Monoclinic PtPdAuCd from first principles

The starting structure is that of PdAu (R-3m), with 1/2 of the Pd replaced by Pt and 1/2 of the Au replaced by Cd in one ordered arrangement.

Method
The geometry is from PBEsol (VASP, 450 eV cutoff) under symmetry constraints. Values from the machine-learned potential PET-OMat-S follow a separate relaxation.

Computing times, on virtual CPUs of a shared server
Method | k-points | One run
PBEsol (VASP) | 8×12×8 | 2.6 min on 1 CPU
SCAN (VASP) | 8×12×8 | 5.2 min on 2 CPUs
PET-OMat-S | n/a | under 1 s on 1 CPU
One run is the wall time to compute the 4-atom cell from scratch, at fixed geometry with those k-points, plus any analysis of its bands, orbitals and charges, which differs between methods.

The density of states is a broadened average over interpolated bands, and can be 20% or more from the value at the Fermi level itself. The Fermi velocity is from interpolated bands, which at times puts it 10 to 20% too low.

Structure
data_PtPdAuCd
_symmetry_space_group_name_H-M 'P2/m'
_symmetry_Int_Tables_number 10
_cell_length_a 4.842
_cell_length_b 2.888
_cell_length_c 4.89
_cell_angle_alpha 90
_cell_angle_beta 108.81
_cell_angle_gamma 90
loop_
_atom_site_label
_atom_site_fract_x
_atom_site_fract_y
_atom_site_fract_z
Pd1 0.5 0.5 0
Cd1 0 0.5 0.5
Pt1 0.5 0 0.5
Au1 0 0 0

Stability
At 0 K, PET-OMat-S finds no imaginary vibration in a supercell of 64 atoms.

Properties
Formation energy (eV/atom): PBEsol gives −0.186, PET-OMat-S gives −0.199
Volume per atom (Å³): PBEsol gives 16.18, PET-OMat-S gives 17.05
Bulk modulus (GPa): PET-OMat-S gives 144
Density of states at E_F (states/eV per atom): PBEsol gives 0.49
Mean Fermi velocity (10⁵ m/s): PBEsol gives 5.8

It has no band gap in PBEsol, and the states at the Fermi level are mainly Pd d and Pt d.